Relaxed structures: LaScCu4

In LaScCu4, one Cu atom in 16 was replaced by Fe, Co or Ni. All runs used one cell of 24 atoms, in which the atoms and the lattice relaxed.

LaScCu4 (Cmmm), relaxed in r2SCAN:
{"group": "Cmmm", "cell": {"a": 4.249, "b": 7.364, "c": 6.897}, "sites": [["Cu", "8n", 0, 0.3334, 0.3043], ["La", "2a", 0, 0, 0], ["Sc", "2d", 0, 0, 0.5]]}

LaScCu4 (Cmmm), relaxed in PBEsol:
{"group": "Cmmm", "cell": {"a": 4.222, "b": 7.321, "c": 6.763}, "sites": [["Cu", "8n", 0, 0.3334, 0.302], ["La", "2a", 0, 0, 0], ["Sc", "2d", 0, 0, 0.5]]}

LaScCu4 (Cmmm), relaxed in HSE06:
{"group": "Cmmm", "cell": {"a": 4.317, "b": 7.489, "c": 6.874}, "sites": [["Cu", "8n", 0, 0.3335, 0.3027], ["La", "2a", 0, 0, 0], ["Sc", "2d", 0, 0, 0.5]]}

Fe substituting for Cu in LaScCu4 (Cmmm), 1 in 16, spin-polarized, relaxed in r2SCAN:
24
Lattice="-4.2503 -0.0004 -6.9139 4.2503 -0.0004 -6.9139 4.2503 -7.3748 -0.0004" pbc="T T T"
Sc 2.052 -3.632 -10.358
Sc 0 -0.109 -10.355
Cu 4.25 -4.923 -9.153
Cu 2.136 -6.141 -9.063
Cu 6.365 -6.141 -9.063
Cu 4.25 -2.475 -9.051
Cu 0 -4.927 -8.996
Cu -2.134 -1.222 -8.975
Cu 2.134 -1.222 -8.975
Cu 0 -2.459 -8.915
La 0 -7.343 -6.898
La 4.25 -7.339 -6.914
La 2.127 -3.708 -6.906
La 6.374 -3.708 -6.906
Cu 4.25 -2.462 -4.877
Cu 2.111 -6.142 -4.799
Cu 6.39 -6.142 -4.799
Fe 0 -4.917 -4.79
Cu 4.25 -4.939 -4.792
Cu 0 -2.471 -4.832
Cu -2.107 -1.219 -4.823
Cu 2.107 -1.219 -4.823
Sc 2.198 -3.631 -3.444
Sc 0 -0.015 -3.43

Fe substituting for Cu in LaScCu4 (Cmmm), 1 in 16, spin-polarized, relaxed in PBEsol:
24
Lattice="-4.2096 -0.0001 -6.7996 4.2096 -0.0001 -6.7996 4.2096 -7.288 -0.0001" pbc="T T T"
Sc 4.21 -7.177 -10.204
Sc 2.197 -3.697 -10.193
Cu 0 -4.849 -8.878
Cu 0 -2.427 -8.91
Cu -2.095 -1.219 -8.878
Cu 2.095 -1.219 -8.878
Cu 2.1 -6.079 -8.84
Cu 6.32 -6.079 -8.84
Cu 4.21 -4.861 -8.771
Cu 4.21 -2.42 -8.82
La 0 -7.253 -6.791
La -2.063 -3.657 -6.785
La 2.063 -3.657 -6.785
La 0 -0.015 -6.81
Fe 0 -4.862 -4.87
Cu 2.099 -6.07 -4.778
Cu 6.32 -6.07 -4.778
Cu 0 -2.436 -4.754
Cu 4.21 -4.863 -4.72
Cu 4.21 -2.429 -4.688
Cu -2.103 -1.213 -4.718
Cu 2.103 -1.213 -4.718
Sc 4.21 -7.287 -3.39
Sc 2.012 -3.697 -3.394

Fe substituting for Cu in LaScCu4 (Cmmm), 1 in 16, spin-polarized, relaxed in HSE06:
24
Lattice="-4.3054 0.004 -6.8684 4.3054 0.004 -6.8684 4.3054 -7.5665 0.0043" pbc="T T T"
La 4.305 -7.555 -13.727
Sc 2.051 -3.718 -10.302
Sc 0 -0.13 -10.278
Cu 4.305 -5.043 -9.053
Cu 2.167 -6.298 -8.976
Cu 6.443 -6.298 -8.976
Cu 4.305 -2.541 -9.009
Cu 0 -5.044 -8.901
Cu -2.166 -1.245 -8.912
Cu 2.166 -1.245 -8.912
Cu 0 -2.521 -8.836
La 4.305 -7.533 -6.856
La 2.169 -3.791 -6.876
La 6.442 -3.791 -6.876
Cu 4.305 -2.526 -4.876
Cu 2.137 -6.319 -4.761
Cu 6.474 -6.319 -4.761
Cu 4.305 -5.057 -4.796
Cu 0 -2.502 -4.781
Cu -2.143 -1.246 -4.804
Cu 2.143 -1.246 -4.804
Fe 0 -5.032 -4.746
Sc 4.305 -7.545 -3.405
Sc 2.255 -3.722 -3.434

Co substituting for Cu in LaScCu4 (Cmmm), 1 in 16, relaxed in r2SCAN:
24
Lattice="-4.2282 0.0027 -6.9376 4.2282 0.0027 -6.9376 4.2282 -7.3186 0.003" pbc="T T T"
Sc 4.228 -7.104 -10.429
Sc 2.284 -3.757 -10.413
Cu 0 -2.432 -9.15
Cu 0 -4.856 -9.114
Cu -2.098 -1.226 -9.098
Cu 2.098 -1.226 -9.098
Cu 2.098 -6.106 -8.999
Cu 6.358 -6.106 -8.999
Cu 4.228 -2.415 -8.984
Cu 4.228 -4.875 -8.868
La 0 -0.032 -6.96
La 0 -7.276 -6.908
La -2.057 -3.664 -6.911
La 2.057 -3.664 -6.911
Cu 2.124 -6.101 -4.885
Cu 6.332 -6.101 -4.885
Co 0 -4.883 -4.948
Cu 4.228 -4.867 -4.807
Cu 0 -2.431 -4.85
Cu -2.123 -1.222 -4.785
Cu 2.123 -1.222 -4.785
Cu 4.228 -2.437 -4.734
Sc 4.228 -7.313 -3.467
Sc 1.944 -3.76 -3.476

Co substituting for Cu in LaScCu4 (Cmmm), 1 in 16, relaxed in PBEsol:
24
Lattice="-4.2031 -0.0003 -6.7984 4.2031 -0.0003 -6.7984 4.2031 -7.2775 -0.0003" pbc="T T T"
Sc 4.203 -7.078 -10.22
Sc 2.26 -3.737 -10.205
Cu 0 -2.422 -8.958
Cu 0 -4.835 -8.918
Cu -2.088 -1.222 -8.896
Cu 2.088 -1.222 -8.896
Cu 2.088 -6.075 -8.805
Cu 6.318 -6.075 -8.805
Cu 4.203 -2.409 -8.785
Cu 4.203 -4.852 -8.677
La 0 -7.239 -6.774
La -2.036 -3.646 -6.779
La 2.036 -3.646 -6.779
La 0 -0.041 -6.817
Co 0 -4.854 -4.868
Cu 2.113 -6.069 -4.801
Cu 6.293 -6.069 -4.801
Cu 0 -2.415 -4.755
Cu 4.203 -4.841 -4.741
Cu 4.203 -2.427 -4.676
Cu -2.111 -1.217 -4.705
Cu 2.111 -1.217 -4.705
Sc 4.203 -7.271 -3.396
Sc 1.943 -3.736 -3.407

Co substituting for Cu in LaScCu4 (Cmmm), 1 in 16, relaxed in HSE06:
24
Lattice="-4.2981 0.0038 -6.9022 4.2981 0.0038 -6.9022 4.2981 -7.4453 0.004" pbc="T T T"
Sc 4.298 -7.097 -10.396
Sc 2.411 -3.884 -10.373
Cu 0 -4.934 -9.077
Cu 0 -2.475 -9.131
Cu -2.131 -1.25 -9.065
Cu 2.131 -1.25 -9.065
Cu 2.125 -6.217 -8.902
Cu 6.471 -6.217 -8.902
Cu 4.298 -2.45 -8.895
Cu 4.298 -4.956 -8.72
La 0 -7.393 -6.858
La -2.063 -3.725 -6.872
La 2.063 -3.725 -6.872
La 0 -0.06 -6.944
Cu 2.181 -6.216 -4.906
Cu 6.415 -6.216 -4.906
Co 0 -4.966 -4.923
Cu 4.298 -4.939 -4.805
Cu 0 -2.449 -4.824
Cu -2.167 -1.244 -4.756
Cu 2.167 -1.244 -4.756
Cu 4.298 -2.479 -4.73
Sc 4.298 -7.426 -3.45
Sc 1.887 -3.888 -3.471

Ni substituting for Cu in LaScCu4 (Cmmm), 1 in 16, relaxed in r2SCAN:
24
Lattice="-4.232 0.0015 -6.923 4.232 0.0015 -6.923 4.232 -7.3335 0.0016" pbc="T T T"
Sc 4.232 -7.193 -10.402
Sc 2.235 -3.73 -10.392
Cu 0 -4.873 -9.076
Cu 0 -2.442 -9.109
Cu -2.105 -1.227 -9.059
Cu 2.105 -1.227 -9.059
Cu 2.104 -6.117 -8.997
Cu 6.36 -6.117 -8.997
Cu 4.232 -2.429 -8.98
Cu 4.232 -4.887 -8.91
La 0 -7.31 -6.902
La -2.08 -3.67 -6.904
La 2.08 -3.67 -6.904
La 0 -0.021 -6.937
Cu 2.125 -6.113 -4.854
Cu 6.339 -6.113 -4.854
Ni 0 -4.888 -4.89
Cu 4.232 -4.878 -4.8
Cu 0 -2.434 -4.838
Cu 4.232 -2.445 -4.751
Cu -2.126 -1.225 -4.79
Cu 2.126 -1.225 -4.79
Sc 1.997 -3.732 -3.469
Sc 0 -0.001 -3.464

Ni substituting for Cu in LaScCu4 (Cmmm), 1 in 16, relaxed in PBEsol:
24
Lattice="-4.206 0.0002 -6.7893 4.206 0.0002 -6.7893 4.206 -7.2906 0.0002" pbc="T T T"
Sc 4.206 -7.162 -10.201
Sc 2.21 -3.708 -10.192
Cu 0 -4.848 -8.885
Cu 0 -2.429 -8.918
Cu -2.093 -1.221 -8.866
Cu 2.093 -1.221 -8.866
Cu 2.093 -6.082 -8.809
Cu 6.319 -6.082 -8.809
Cu 4.206 -2.419 -8.792
Cu 4.206 -4.86 -8.73
La 0 -7.268 -6.77
La -2.063 -3.649 -6.774
La 2.063 -3.649 -6.774
La 0 -0.025 -6.801
Cu 2.111 -6.079 -4.774
Cu 6.301 -6.079 -4.774
Ni 0 -4.859 -4.808
Cu 4.206 -4.852 -4.734
Cu 0 -2.421 -4.75
Cu 4.206 -2.432 -4.689
Cu -2.112 -1.218 -4.714
Cu 2.112 -1.218 -4.714
Sc 4.206 -7.289 -3.395
Sc 1.996 -3.708 -3.403

Ni substituting for Cu in LaScCu4 (Cmmm), 1 in 16, relaxed in HSE06:
24
Lattice="-4.3019 0.0034 -6.8964 4.3019 0.0034 -6.8964 4.3019 -7.4492 0.0036" pbc="T T T"
Sc 4.302 -7.225 -10.37
Sc 2.333 -3.824 -10.357
Cu 0 -2.478 -9.093
Cu 0 -4.943 -9.048
Cu -2.137 -1.247 -9.027
Cu 2.137 -1.247 -9.027
Cu 2.133 -6.212 -8.93
Cu 6.471 -6.212 -8.93
Cu 4.302 -2.46 -8.908
Cu 4.302 -4.962 -8.796
La 0 -7.414 -6.864
La -2.095 -3.727 -6.873
La 2.095 -3.727 -6.873
La 0 -0.034 -6.922
Cu 2.171 -6.213 -4.865
Cu 6.433 -6.213 -4.865
Ni 0 -4.964 -4.906
Cu 4.302 -4.948 -4.795
Cu 0 -2.461 -4.831
Cu -2.167 -1.245 -4.771
Cu 2.167 -1.245 -4.771
Cu 4.302 -2.482 -4.74
Sc 1.969 -3.827 -3.46
Sc 4.302 -7.446 -3.447
